Crystal record: AgCdAsO4 (I-4)

This crystal was built from AgZnAsO4 (I-4) by replacing Zn by Cd.

Structure relaxed by HSE06 in the program VASP. Also run on that structure: MGGAC (VASP). Relaxed separately: r2SCAN (VASP) and the machine-learned potential MACE-MPA-0.

Computing times, on virtual CPUs of a shared Intel Xeon server
Method | k-points | One run
HSE06 (VASP) | 3×3×3 | 5.2 min on 2 CPUs
r2SCAN (VASP) | 7×7×7 | 6.9 min on 2 CPUs
MGGAC (VASP) | 7×7×7 | 12 min on 1 CPU
MACE-MPA-0 | n/a | under 1 s on 1 CPU
One run is the wall time to compute the 7-atom cell from scratch, at fixed geometry with those k-points, plus any analysis of its bands, orbitals and charges, which differs between methods. Semilocal runs correct the energies, forces and stresses of HSE06 (VASP) for a coarse k-mesh, and a single run's time leaves them out.

MGGAC is a meta-GGA whose exchange comes from a model hole and depends on the kinetic energy density alone. The HSE06 k-mesh is coarse, which can put its gap about 0.05 eV off.

The crystal is tetragonal (I-4). Its primitive cell in POSCAR format:
AgCdAsO4
1.0
-2.4974 2.4974 4.8263
2.4974 -2.4974 4.8263
2.4974 2.4974 -4.8263
O Cd As Ag
4 1 1 1
Direct
0.2282 0.617 0.0482
0.383 0.4313 0.6112
0.5687 0.1799 0.9518
0.8201 0.7718 0.3888
0.25 0.75 0.5
0.5 0.5 0
0 0 0

Cd has 4 O at 2.18 Å; Ag has 4 O at 2.38 Å; As has 4 O at 1.70 Å.

At 0 K, PBEsol in the program Quantum ESPRESSO finds no imaginary vibration at the zone centre, though MACE-MPA-0 finds a vibration that is very soft or unstable.

Property | Method and value
Band gap (eV) | HSE06 gives 2.31, r2SCAN gives 0.93, MGGAC gives 1.19
Formation energy (eV/atom) | HSE06 gives −1.047, r2SCAN gives −1.105, MACE-MPA-0 gives −1.113
Volume per atom (Å³) | HSE06 gives 17.20, r2SCAN gives 16.64, MACE-MPA-0 gives 17.29
Bulk modulus (GPa) | MACE-MPA-0 gives 34
Harmonic-mean electron mass (m_e) | r2SCAN gives 0.374
Harmonic-mean hole mass (m_e) | r2SCAN gives 2.38
Shear modulus (GPa) | MACE-MPA-0 gives 12
Highest TO phonon at Γ (cm⁻¹) | MACE-MPA-0 gives 768

In HSE06 the gap is indirect.